Crystal record: Li7TaSe6 (R3)

Li7TaSe6 was derived from Li7TaO6 (R3) by replacing O by Se.

LDA: plane-wave DFT (VASP), gave the structure
HSE06@PBE: hybrid DFT (GPAW), at the LDA geometry
MACE-MPA-0: machine-learned potential, relaxed for itself

Computing times, on virtual CPUs of a shared server
Method | k-points | One run
LDA (VASP) | 4×4×4 | not given
LAK (VASP) | 4×4×4 | not given
HSE06@PBE (GPAW) | 3×3×3 | 2.2 min on 4 CPUs
MACE-MPA-0 | n/a | under 1 s on 1 CPU
One run is the wall time to compute the 14-atom cell from scratch, at fixed geometry with those k-points, plus any analysis of its bands, orbitals and charges, which differs between methods.

The HSE06@PBE k-mesh misses a band edge, which was reached by a step of 0.13 eV along the LDA bands.

The crystal is trigonal (R3). Its primitive cell in extended XYZ format, in Å:
14
Lattice="-6.077 -2.0363 3.5269 -6.077 4.0725 0 -6.077 -2.0363 -3.5269" pbc="T T T"
Li -8.169 1.838 1.24
Li -8.169 -1.993 0.972
Li -8.169 0.154 -2.212
Li -10.089 -2 -1.487
Li -10.089 2.288 -0.989
Li -10.089 -0.288 2.476
Li -12.051 0 0
Se -10.702 -2.119 0.895
Se -10.702 1.835 1.388
Se -10.702 0.285 -2.283
Se -7.496 -0.169 2.493
Se -7.496 -2.074 -1.392
Se -7.496 2.243 -1.1
Ta -0.027 0 0

Ta has 6 Se at 2.55 to 2.61 Å.

At 0 K, MACE-MPA-0 finds no imaginary vibration at the zone centre.

Property | Method and value
Band gap (eV) | LDA gives 0.70, HSE06@PBE gives 1.68
Formation energy (eV/atom) | LDA gives −1.089, MACE-MPA-0 gives −1.072
Volume per atom (Å³) | LDA gives 18.70, MACE-MPA-0 gives 20.57
Bulk modulus (GPa) | MACE-MPA-0 gives 34
Harmonic-mean hole mass (m_e) | LDA gives 0.33

In LDA the gap is direct; the valence edge is mainly Se p; the conduction edge is mainly Ta d.